Computed properties of CoCu (I41/amd)

This crystal was derived from NiCu (I41/amd; itself made from Ni by substitution) by replacing Ni by Co.

We optimised the atoms and lattice with plane-wave PBE in VASP, keeping the symmetry. We then ran r2SCAN (GPAW) on the result. For comparison we relaxed it with the machine-learned potential MACE-MPA-0.

Computing times, on virtual CPUs of a shared server
Method | k-points | One run
PBE (VASP) | 13×13×13 | not given
r2SCAN (GPAW) | 13×13×13 | 8.4 min on 8 CPUs
MACE-MPA-0 | n/a | under 1 s on 1 CPU
One run is the wall time to compute the 4-atom cell from scratch, at fixed geometry with those k-points, plus any analysis of its bands, orbitals and charges, which differs between methods.

The plasma energy is the unscreened one, from the bands' slopes on the Fermi surface, which was sampled on a fine grid of its own, and not on the k-mesh. It is not the plasmon's energy, which is shifted by transitions between bands. Among metals that have been measured, Drude fits to optical data mostly come within 10% of such values for simple and noble metals. They are up to about 40% lower for transition metals and their compounds, and lower still for strongly correlated ones. The mean over directions is a root mean square. Bulk CoCu was computed with parallel spins. At its relaxed geometry under PBE, the lower of two antiparallel starts ends about 80 meV per magnetic atom higher, and no other order was tried.

The crystal is tetragonal (I41/amd). Its primitive cell in POSCAR format:
CoCu
1.0
-1.8073 1.8073 3.4938
1.8073 -1.8073 3.4938
1.8073 1.8073 -3.4938
Co Cu
2 2
Direct
0.5 0.5 0
0.25 0.75 0.5
0 0 0
0.75 0.25 0.5

Property | PBE | MACE-MPA-0 | r2SCAN
Formation energy (eV/atom) | 0.151 | 0.154 | n/a
Spin moment per atom (μB) | 0.82 | n/a | 0.95
Volume per atom (Å³) | 11.41 | 11.46 | n/a
Drude plasma energy (mean over directions), in eV | 6.15 | n/a | n/a

It has no band gap in PBE, and the states at the Fermi level are mainly Co d.

At 0 K, MACE-MPA-0 finds no imaginary vibration in a supercell of 32 atoms. In PBE it is unstable against its elements.